Tetragonal Cu2CoAl4 from first principles

Cu2CoAl4 was modelled from Rh2CoAl4 (P4/mmm) by replacing Rh by Cu.

How was it computed?
The DFT code relaxed the cell in r2SCAN, with the DFT code's soft PAW datasets, plane waves to 500 eV, Gaussian smearing of 0.1 eV. A copy was also relaxed with the hybrid HSE06, PBEsol and the machine-learned potential MACE-MPA-0.

Computing times, on virtual CPUs of a shared AMD EPYC server
Method | k-points | One run
r2SCAN | 10×10×7 | 48 s on 1 CPU
PBEsol | 10×10×7 | 39 s on 1 CPU
HSE06 | 8×8×6 | 62 s on 4 CPUs
MACE-MPA-0 | n/a | under 1 s on 1 CPU
One run is the wall time to compute the 7-atom cell from scratch, at fixed geometry with those k-points, plus any analysis of its bands, orbitals and charges, which differs between methods.

The properties listed below are for a state with no moment on Co. HSE06 tends to make a metal's bands too wide and its moments too large, so a GGA is often nearer to measurement. The density of states is a broadened average over interpolated bands, and can be 20% or more from the value at the Fermi level itself.

Where are the atoms?
Tetragonal, P4/mmm (No. 123), with a = 4.064 Å, c = 5.757 Å
Al 4i (0, 1/2, 0.255)
Co 1a (0, 0, 0)
Cu 1b (0, 0, 1/2), 1c (1/2, 1/2, 0)

What does the calculation predict?
Property | Method and value
Formation energy (eV/atom) | r2SCAN gives −0.282, HSE06 gives −0.211, PBEsol gives −0.299, MACE-MPA-0 gives −0.282
Volume per atom (Å³) | r2SCAN gives 13.58, HSE06 gives 13.67, PBEsol gives 13.54, MACE-MPA-0 gives 13.89
Bulk modulus (GPa) | r2SCAN gives 134, HSE06 gives 128, PBEsol gives 132, MACE-MPA-0 gives 131
Density of states at E_F (states/eV per atom) | r2SCAN gives 0.40, HSE06 gives 0.29, PBEsol gives 0.41
Shear modulus (GPa) | r2SCAN gives 75, HSE06 gives 68, PBEsol gives 69, MACE-MPA-0 gives 56
Debye temperature from elasticity (K) | r2SCAN gives 531, HSE06 gives 505, PBEsol gives 510, MACE-MPA-0 gives 461
Highest phonon at Γ (cm⁻¹) | HSE06 gives 349, PBEsol gives 355, MACE-MPA-0 gives 346

It has no band gap in r2SCAN, and the states at the Fermi level are mainly Co d and Al p. It has none in HSE06 either.

What is known of its stability?
At 0 K, PBEsol finds no imaginary vibration at the zone centre.